Relaxed structures: Cu3TaAs2I2

Biaxial strain was applied to Cu3TaAs2I2 in the (010) plane. Positive strain is tensile. Indices refer to the conventional cell of the ordered crystal (Cmm2). On the cubic axes of the simpler crystal in which As and I aren't told apart, (010) is of the type {110}. The atoms and the rest of the lattice relaxed, so that the only stress is the imposed one.

Cu3TaAs2I2 (Cmm2), -1.5% biaxial strain in the (010) plane, relaxed in PBEsol (VASP) (doubtful):
{"group": "Cmm2", "cell": {"a": 7.95, "b": 8.25, "c": 5.712}, "sites": [["As", "4e", 0, 0.2419, 0.2533], ["Cu", "2a", 0, 0, 0.4793], ["Cu", "4c", 0.25, 0.25, 0.0295], ["I", "4d", 0.2261, 0.5, 0.7273], ["Ta", "2a", 0, 0, 0.0005]]}

Cu3TaAs2I2 (Cmm2), -0.75% biaxial strain in the (010) plane, relaxed in PBEsol (VASP) (doubtful):
{"group": "Cmm2", "cell": {"a": 8.01, "b": 8.202, "c": 5.756}, "sites": [["As", "4e", 0, 0.2429, 0.2516], ["Cu", "2a", 0, 0, 0.4777], ["Cu", "4c", 0.25, 0.25, 0.0316], ["I", "4d", 0.2284, 0.5, 0.7277], ["Ta", "2a", 0, 0, 0.0004]]}

Cu3TaAs2I2 (Cmm2), +0.75% biaxial strain in the (010) plane, relaxed in PBEsol (VASP) (doubtful):
{"group": "Cmm2", "cell": {"a": 8.111, "b": 8.131, "c": 5.843}, "sites": [["As", "4d", 0.2452, 0, 0.7517], ["Cu", "2a", 0, 0, 0.5258], ["Cu", "4c", 0.25, 0.25, 0.9643], ["I", "4e", 0, 0.2667, 0.2713], ["Ta", "2a", 0, 0, 0.9996]]}

Cu3TaAs2I2 (Cmm2), +1.5% biaxial strain in the (010) plane, relaxed in PBEsol (VASP) (doubtful):
{"group": "Cmm2", "cell": {"a": 8.068, "b": 8.192, "c": 5.886}, "sites": [["As", "4d", 0.2463, 0, 0.7533], ["Cu", "2a", 0, 0, 0.5278], ["Cu", "4c", 0.25, 0.25, 0.9623], ["I", "4e", 0, 0.2642, 0.2709], ["Ta", "2a", 0, 0, 0.9994]]}

Cu3TaAs2I2 (Cmm2), +1.5% biaxial strain in the (010) plane, other dimensions held, relaxed in PBEsol (VASP) (doubtful):
{"group": "Cmm2", "cell": {"a": 8.157, "b": 8.192, "c": 5.886}, "sites": [["As", "4d", 0.2438, 0, 0.7537], ["Cu", "2a", 0, 0, 0.528], ["Cu", "4c", 0.25, 0.25, 0.9629], ["I", "4e", 0, 0.2644, 0.2698], ["Ta", "2a", 0, 0, 0.9993]]}
